Relaxed structures: PbCd2ZnSe4

In PbCd2ZnSe4, one Zn atom in 4 was replaced by Li, Cu or In. All runs used one cell of 32 atoms, in which the atoms and the lattice relaxed.

PbCd2ZnSe4 (Cm), relaxed in r2SCAN:
{"group": "Cm", "cell": {"a": 15.452, "b": 4.262, "c": 8.169, "beta": 120.81}, "sites": [["Cd", "2a", 0.2422, 0, 0.9214], ["Cd", "2a", 0.2624, 0.5, 0.4145], ["Pb", "2a", 0.0323, 0, 0.3647], ["Se", "2a", 0.0433, 0, 0.7545], ["Se", "2a", 0.0617, 0.5, 0.17], ["Se", "2a", 0.3012, 0, 0.648], ["Se", "2a", 0.3169, 0.5, 0.1496], ["Zn", "2a", 0.4882, 0, 0.8255]]}

PbCd2ZnSe4 (Cm), relaxed in r2SCAN+rVV10:
{"group": "Cm", "cell": {"a": 15.343, "b": 4.222, "c": 8.159, "beta": 121.04}, "sites": [["Cd", "2a", 0.2417, 0, 0.9217], ["Cd", "2a", 0.2638, 0.5, 0.4147], ["Pb", "2a", 0.035, 0, 0.3677], ["Se", "2a", 0.0415, 0, 0.7514], ["Se", "2a", 0.0617, 0.5, 0.1684], ["Se", "2a", 0.2994, 0, 0.6484], ["Se", "2a", 0.3181, 0.5, 0.1511], ["Zn", "2a", 0.4871, 0, 0.8248]]}

PbCd2ZnSe4 (Cm), relaxed in HISS:
{"group": "Cm", "cell": {"a": 15.415, "b": 4.258, "c": 8.126, "beta": 120.65}, "sites": [["Cd", "2a", 0.2435, 0, 0.9211], ["Cd", "2a", 0.2607, 0.5, 0.4133], ["Pb", "2a", 0.03, 0, 0.3625], ["Se", "2a", 0.0459, 0, 0.7583], ["Se", "2a", 0.061, 0.5, 0.172], ["Se", "2a", 0.3017, 0, 0.6461], ["Se", "2a", 0.3163, 0.5, 0.1488], ["Zn", "2a", 0.4892, 0, 0.826]]}

Li substituting for Zn in PbCd2ZnSe4 (Cm), 1 in 4, spin-polarized, relaxed in r2SCAN:
32
Lattice="0 8.6271 0 3.6617 4.3136 -7.0726 -11.8492 -4.3136 -6.4586" pbc="T T T"
Zn -8.644 2.154 -12.287
Zn -8.644 6.473 -12.287
Se -6.457 2.16 -11.145
Se -6.457 6.468 -11.145
Cd -6.571 0 -9.529
Cd -6.639 4.314 -9.517
Pb -3.169 2.161 -9.319
Pb -3.169 6.466 -9.319
Se -4.386 8.627 -8.005
Se -4.457 4.314 -7.934
Se -0.685 6.483 -7.932
Se -0.685 10.771 -7.932
Se -8.415 0 -7.573
Se -8.531 4.314 -7.636
Cd -0.443 4.314 -6.381
Cd -0.395 8.627 -6.35
Cd -8.177 -2.203 -6.052
Cd -8.177 2.203 -6.052
Li -4.495 0 -5.462
Zn -4.671 4.314 -5.463
Se 2.041 4.314 -5.417
Se 2.076 8.627 -5.362
Se -5.754 2.194 -5.02
Se -5.754 6.433 -5.02
Se -2.384 4.314 -4.422
Se -2.202 8.627 -4.328
Cd -2.486 2.166 -2.796
Cd -2.486 6.461 -2.796
Pb 0.799 8.627 -2.595
Pb 0.981 4.314 -2.54
Se -0.317 2.199 -1.19
Se -0.317 6.428 -1.19

Li substituting for Zn in PbCd2ZnSe4 (Cm), 1 in 4, spin-polarized, relaxed in PBEsol:
32
Lattice="0 8.5817 0 3.6209 4.2909 -6.9907 -11.712 -4.2909 -6.381" pbc="T T T"
Zn -8.524 2.14 -12.119
Zn -8.524 6.442 -12.119
Se -6.353 2.146 -10.991
Se -6.353 6.435 -10.991
Cd -6.495 0 -9.392
Cd -6.55 4.291 -9.384
Pb -3.174 2.128 -9.239
Pb -3.174 6.454 -9.239
Se -0.698 6.447 -7.852
Se -4.349 8.582 -7.857
Se -0.698 10.716 -7.852
Se -4.372 4.291 -7.844
Se -8.449 4.291 -7.551
Se -8.346 0 -7.485
Cd -0.44 4.291 -6.328
Cd -0.382 8.582 -6.307
Cd -8.082 -2.192 -5.997
Cd -8.082 2.192 -5.997
Zn -4.605 4.291 -5.392
Se 2.024 4.291 -5.362
Li -4.425 0 -5.342
Se 2.064 8.582 -5.308
Se -5.673 2.175 -4.977
Se -5.673 6.407 -4.977
Se -2.338 4.291 -4.361
Se -2.143 8.582 -4.266
Cd -2.458 2.157 -2.755
Cd -2.458 6.425 -2.755
Pb 0.754 8.582 -2.602
Pb 0.931 4.291 -2.543
Se -0.309 2.184 -1.169
Se -0.309 6.398 -1.169

Li substituting for Zn in PbCd2ZnSe4 (Cm), 1 in 4, spin-polarized, relaxed in HISS:
32
Lattice="0 8.6076 0 3.6367 4.3038 -7.0344 -11.8382 -4.3038 -6.4599" pbc="T T T"
Zn -8.665 2.162 -12.259
Zn -8.665 6.445 -12.259
Se -6.485 2.162 -11.103
Se -6.485 6.445 -11.103
Cd -6.544 0 -9.51
Cd -6.642 4.304 -9.475
Pb -3.154 2.214 -9.291
Pb -3.154 6.394 -9.291
Se -4.318 8.608 -8.073
Se -4.498 4.304 -7.872
Se -0.703 6.469 -7.892
Se -0.703 10.746 -7.892
Se -8.393 0 -7.563
Se -8.54 4.304 -7.613
Cd -0.48 4.304 -6.353
Cd -0.444 8.608 -6.31
Cd -8.191 -2.198 -6.038
Cd -8.191 2.198 -6.038
Li -4.513 0 -5.514
Zn -4.673 4.304 -5.414
Se 2.006 4.304 -5.415
Se 2.025 8.608 -5.353
Se -5.774 2.195 -5.029
Se -5.774 6.412 -5.029
Se -2.389 4.304 -4.383
Se -2.241 8.608 -4.302
Cd -2.472 2.157 -2.775
Cd -2.472 6.45 -2.775
Pb 0.812 8.608 -2.571
Pb 1.011 4.304 -2.514
Se -0.298 2.211 -1.198
Se -0.298 6.396 -1.198

Li substituting for Zn in PbCd2ZnSe4 (Cm), 1 in 4, spin-polarized, relaxed in HSE06:
32
Lattice="0 8.6756 0 3.6434 4.3378 -7.0493 -11.9392 -4.3378 -6.5144" pbc="T T T"
Zn -8.764 2.178 -12.327
Zn -8.764 6.497 -12.327
Se -6.569 2.178 -11.164
Se -6.569 6.498 -11.164
Cd -6.61 0 -9.568
Cd -6.717 4.338 -9.536
Pb -3.187 2.223 -9.323
Pb -3.187 6.453 -9.323
Se -4.386 8.676 -8.108
Se -4.558 4.338 -7.93
Se -0.72 6.522 -7.912
Se -0.72 10.829 -7.912
Se -8.624 4.338 -7.663
Se -8.456 0 -7.599
Cd -0.497 4.338 -6.377
Cd -0.452 8.676 -6.327
Cd -8.259 -2.221 -6.083
Cd -8.259 2.221 -6.083
Li -4.562 0 -5.543
Zn -4.732 4.338 -5.451
Se 1.998 4.338 -5.421
Se 2.024 8.676 -5.352
Se -5.83 2.209 -5.064
Se -5.83 6.467 -5.064
Se -2.433 4.338 -4.412
Se -2.279 8.676 -4.326
Cd -2.491 2.177 -2.798
Cd -2.491 6.499 -2.798
Pb 0.805 8.676 -2.574
Pb 1.037 4.338 -2.509
Se -0.313 2.236 -1.211
Se -0.313 6.44 -1.211

Cu substituting for Zn in PbCd2ZnSe4 (Cm), 1 in 4, relaxed in r2SCAN:
32
Lattice="0 8.5088 0 3.6953 4.2544 -7.1513 -11.7338 -4.2544 -6.4137" pbc="T T T"
Zn -8.492 2.124 -12.307
Zn -8.492 6.385 -12.307
Se -6.284 2.116 -11.191
Se -6.284 6.393 -11.191
Cd -6.526 4.254 -9.563
Cd -6.49 0 -9.517
Pb -3.119 2.073 -9.372
Pb -3.119 6.436 -9.372
Se -4.315 4.254 -7.996
Se -0.646 6.396 -7.989
Se -0.646 10.621 -7.989
Se -4.356 8.509 -7.874
Se -8.357 0 -7.596
Se -8.377 4.254 -7.636
Cd -0.364 4.254 -6.42
Cd -0.374 8.509 -6.36
Cd -8.036 -2.147 -6.04
Cd -8.036 2.147 -6.04
Cu -4.527 0 -5.507
Zn -4.511 4.254 -5.512
Se 2.089 4.254 -5.413
Se 2.106 8.509 -5.394
Se -5.588 2.106 -5.032
Se -5.588 6.403 -5.032
Se -2.274 4.254 -4.421
Se -2.287 8.509 -4.407
Cd -2.49 2.111 -2.787
Cd -2.49 6.398 -2.787
Pb 0.896 4.254 -2.582
Pb 0.833 8.509 -2.606
Se -0.33 2.139 -1.174
Se -0.33 6.369 -1.174

Cu substituting for Zn in PbCd2ZnSe4 (Cm), 1 in 4, relaxed in PBEsol:
32
Lattice="0 8.4549 0 3.6576 4.2275 -7.0758 -11.602 -4.2275 -6.3397" pbc="T T T"
Zn -8.375 2.109 -12.147
Zn -8.375 6.346 -12.147
Se -6.185 2.103 -11.05
Se -6.185 6.352 -11.05
Cd -6.4 0 -9.392
Cd -6.445 4.227 -9.436
Pb -3.115 2.057 -9.303
Pb -3.115 6.398 -9.303
Se -4.256 4.227 -7.897
Se -0.65 6.356 -7.912
Se -0.65 10.553 -7.912
Se -4.29 8.455 -7.767
Se -8.309 4.227 -7.56
Se -8.278 0 -7.519
Cd -0.366 4.227 -6.371
Cd -0.368 8.455 -6.313
Cd -7.943 -2.135 -5.987
Cd -7.943 2.135 -5.987
Cu -4.449 0 -5.417
Zn -4.458 4.227 -5.434
Se 2.069 4.227 -5.359
Se 2.089 8.455 -5.336
Se -5.517 2.082 -4.978
Se -5.517 6.373 -4.978
Se -2.23 4.227 -4.362
Se -2.249 8.455 -4.355
Cd -2.461 2.1 -2.748
Cd -2.461 6.355 -2.748
Pb 0.86 4.227 -2.585
Pb 0.784 8.455 -2.614
Se -0.32 2.127 -1.151
Se -0.32 6.328 -1.151

Cu substituting for Zn in PbCd2ZnSe4 (Cm), 1 in 4, relaxed in HSE06:
32
Lattice="0 8.5994 0 3.6621 4.2997 -7.0927 -11.8465 -4.2997 -6.4738" pbc="T T T"
Zn -8.656 2.151 -12.324
Zn -8.656 6.449 -12.324
Se -6.442 2.14 -11.17
Se -6.442 6.46 -11.17
Cd -6.61 4.3 -9.56
Cd -6.567 0 -9.52
Pb -3.161 2.099 -9.342
Pb -3.161 6.5 -9.342
Se -4.387 4.3 -8.015
Se -0.7 6.467 -7.956
Se -0.7 10.732 -7.956
Se -4.416 8.599 -7.908
Se -8.437 0 -7.595
Se -8.476 4.3 -7.643
Cd -0.441 4.3 -6.406
Cd -0.434 8.599 -6.338
Cd -8.155 -2.175 -6.062
Cd -8.155 2.175 -6.062
Cu -4.581 0 -5.495
Zn -4.603 4.3 -5.51
Se 2.024 4.3 -5.423
Se 2.045 8.599 -5.38
Se -5.701 2.138 -5.065
Se -5.701 6.461 -5.065
Se -2.352 4.3 -4.413
Se -2.334 8.599 -4.386
Cd -2.485 2.136 -2.798
Cd -2.485 6.464 -2.798
Pb 0.854 8.599 -2.571
Pb 0.948 4.3 -2.547
Se -0.325 2.179 -1.202
Se -0.325 6.42 -1.202

In substituting for Zn in PbCd2ZnSe4 (Cm), 1 in 4, relaxed in r2SCAN:
32
Lattice="0 8.5578 0 3.8247 4.2789 -7.3366 -11.7087 -4.2789 -6.3539" pbc="T T T"
Zn -8.382 2.146 -12.423
Zn -8.382 6.412 -12.423
Se -6.162 2.159 -11.29
Se -6.162 6.399 -11.29
Cd -6.468 0 -9.688
Cd -6.453 4.279 -9.605
Pb -3.012 2.243 -9.512
Pb -3.012 6.315 -9.512
Se -4.174 8.558 -8.191
Se -0.504 6.408 -8.132
Se -0.504 10.707 -8.132
Se -4.295 4.279 -7.976
Se -8.326 4.279 -7.668
Se -8.224 0 -7.62
Cd -0.204 8.558 -6.565
Cd -0.223 4.279 -6.517
Cd -8.15 -2.172 -6.043
Cd -8.15 2.172 -6.043
In -4.474 0 -5.59
Zn -4.368 4.279 -5.561
Se 2.222 4.279 -5.49
Se 2.207 8.558 -5.486
Se -5.668 2.274 -4.992
Se -5.668 6.284 -4.992
Se -2.171 4.279 -4.441
Se -2.087 8.558 -4.387
Cd -2.443 2.18 -2.726
Cd -2.443 6.378 -2.726
Pb 0.866 8.558 -2.669
Pb 0.964 4.279 -2.627
Se -0.253 2.153 -1.167
Se -0.253 6.405 -1.167

In substituting for Zn in PbCd2ZnSe4 (Cm), 1 in 4, relaxed in PBEsol:
32
Lattice="0 8.4943 0 3.7939 4.2471 -7.2732 -11.5601 -4.2471 -6.2706" pbc="T T T"
Zn -8.255 2.131 -12.277
Zn -8.255 6.363 -12.277
Se -6.046 2.145 -11.161
Se -6.046 6.349 -11.161
Cd -6.387 0 -9.582
Cd -6.361 4.247 -9.493
Pb -2.996 2.228 -9.439
Pb -2.996 6.266 -9.439
Se -0.495 6.356 -8.06
Se -4.114 8.494 -8.103
Se -0.495 10.632 -8.06
Se -4.224 4.247 -7.878
Se -8.135 0 -7.55
Se -8.221 4.247 -7.584
Cd -0.205 4.247 -6.46
Cd -0.189 8.494 -6.52
Cd -8.049 -2.148 -5.988
Cd -8.049 2.148 -5.988
In -4.396 0 -5.517
Zn -4.288 4.247 -5.477
Se 2.216 4.247 -5.421
Se 2.196 8.494 -5.424
Se -5.594 2.254 -4.924
Se -5.594 6.241 -4.924
Se -2.108 4.247 -4.376
Se -2.026 8.494 -4.332
Cd -2.401 2.158 -2.679
Cd -2.401 6.336 -2.679
Pb 0.844 8.494 -2.682
Pb 0.917 4.247 -2.647
Se -0.23 2.131 -1.144
Se -0.23 6.363 -1.144

In substituting for Zn in PbCd2ZnSe4 (Cm), 1 in 4, relaxed in r2SCAN+rVV10:
32
Lattice="0 8.4324 0 3.8444 4.2162 -7.3567 -11.5685 -4.2162 -6.2669" pbc="T T T"
Zn -8.225 2.116 -12.352
Zn -8.225 6.317 -12.352
Se -6.002 2.13 -11.24
Se -6.002 6.302 -11.24
Cd -6.36 0 -9.632
Pb -2.956 2.255 -9.513
Cd -6.358 4.216 -9.548
Pb -2.956 6.178 -9.513
Se -4.05 8.432 -8.164
Se -0.456 6.307 -8.14
Se -0.456 10.558 -8.14
Se -4.223 4.216 -7.896
Se -8.104 0 -7.585
Se -8.205 4.216 -7.615
Cd -0.174 8.432 -6.559
Cd -0.18 4.216 -6.498
Cd -8.056 -2.132 -5.983
Cd -8.056 2.132 -5.983
In -4.381 0 -5.59
Zn -4.274 4.216 -5.5
Se 2.253 4.216 -5.467
Se 2.227 8.432 -5.473
Se -5.576 2.223 -4.93
Se -5.576 6.209 -4.93
Se -2.088 4.216 -4.411
Se -2.03 8.432 -4.384
Cd -2.407 2.142 -2.685
Pb 0.946 4.216 -2.673
Cd -2.407 6.291 -2.685
Pb 0.872 8.432 -2.706
Se -0.225 2.115 -1.139
Se -0.225 6.317 -1.139

In substituting for Zn in PbCd2ZnSe4 (Cm), 1 in 4, relaxed in HSE06:
32
Lattice="0 8.6261 0 3.8134 4.3131 -7.3328 -11.7603 -4.3131 -6.3956" pbc="T T T"
Zn -8.443 2.164 -12.46
Zn -8.443 6.462 -12.46
Se -6.211 2.176 -11.32
Se -6.211 6.45 -11.32
Cd -6.553 0 -9.747
Cd -6.497 4.313 -9.658
Pb -3.036 2.209 -9.494
Pb -3.036 6.417 -9.494
Se -4.27 8.626 -8.19
Se -0.528 6.458 -8.127
Se -0.528 10.795 -8.127
Se -4.3 4.313 -8.045
Se -8.288 0 -7.656
Se -8.347 4.313 -7.687
Cd -0.206 8.626 -6.584
Cd -0.247 4.313 -6.518
Cd -8.191 -2.177 -6.085
Cd -8.191 2.177 -6.085
In -4.464 0 -5.598
Zn -4.403 4.313 -5.6
Se 2.202 4.313 -5.489
Se 2.191 8.626 -5.48
Se -5.694 2.246 -5.031
Se -5.694 6.38 -5.031
Se -2.211 4.313 -4.443
Se -2.115 8.626 -4.391
Cd -2.46 2.198 -2.739
Cd -2.46 6.428 -2.739
Pb 0.954 4.313 -2.607
Pb 0.894 8.626 -2.632
Se -0.261 2.167 -1.188
Se -0.261 6.459 -1.188
